Crystal record: HfPdNiAl (F-43m)

The starting structure is a calculated one from the Open Quantum Materials Database.

r2SCAN: meta-GGA DFT (our DFT code), gave the structure
PBEsol: plane-wave DFT (our DFT code), relaxed for itself

Computing times, on virtual CPUs of a shared AMD EPYC server
Method | k-points | One run
r2SCAN (our DFT code) | 11×11×11 | 30 s on 1 CPU
PBEsol (our DFT code) | 11×11×11 | 20 s on 1 CPU
MS-PBEl (VASP) | 11×11×11 | not given
TPSS (VASP) | 11×11×11 | not given
HSE06 (our DFT code) | 9×9×9 | 41 s on 4 CPUs
RPA@r2SCAN (VASP) | n/a | not given
One run is the wall time to compute the 4-atom cell from scratch, at fixed geometry with those k-points, plus any analysis of its bands, orbitals and charges, which differs between methods. The RPA's time for a cell covers about twenty starts of its program, on the primitive cell and several k-meshes, which count as one run.

The properties listed below are for a state with no moment on Ni. The plasma energy is the unscreened one, from the bands' slopes on the Fermi surface, which was sampled on a fine grid of its own, and not on the k-mesh. It is not the plasmon's energy, which is shifted by transitions between bands. Among metals that have been measured, Drude fits to optical data mostly come within 10% of such values for simple and noble metals. They are up to about 40% lower for transition metals and their compounds, and lower still for strongly correlated ones. Spin-orbit coupling can matter with Hf: in tests on metals with 5d elements, it lowered the plasma energy by 5% typically and 17% at most. The product ρλ of resistivity and mean free path follows from the Fermi surface alone, which was sampled on a fine grid of its own, and not on the k-mesh. It assumes one mean free path λ for all electrons, and gives neither ρ nor λ by itself. The smaller it is, the less resistivity a thin film's or wire's surfaces add. As a guide to real films it is rough: among metals that have been measured, fits to resistivity against thickness match it for some, and are larger for most, at times tenfold. Spin-orbit coupling can matter with Hf: in tests on W and Pt, it raised ρλ by 10 to 25%.

{"space_group": "F-43m (No. 216)", "abc_angstrom": [6.231, 6.231, 6.231], "angles": [90, 90, 90], "sites": [["Al", "4b", 0, 0, 0.5], ["Ni", "4c", 0.25, 0.25, 0.25], ["Pd", "4d", 0.25, 0.25, 0.75], ["Hf", "4a", 0, 0, 0]]}

Property | r2SCAN | PBEsol
Formation energy (eV/atom) | −0.701 | −0.701
Volume per atom (Å³) | 15.12 | 14.93
Drude plasma energy (mean over directions), in eV | 4.78 | 4.73
Resistivity times mean free path, ρλ (mean over directions), in 10⁻¹⁶ Ω m² | 10.3 | 10.2

It has no band gap in r2SCAN, and the states at the Fermi level are mainly Hf d and Ni d. It has none in HSE06 either.

At 0 K, the machine-learned potential SevenNet-l3i5 finds it unstable against strain. The RPA's numerical error is about 5 meV per atom in a crystal with a clear gap and 15 in one without, or at times three times that, so it doesn't resolve smaller differences. Its formation energies count from magnetic elements whose own energies can be 0.1 to 0.2 eV per atom off. In RPA@r2SCAN (VASP), at the r2SCAN geometry, this crystal's formation energy from the elements is −0.686 eV/atom.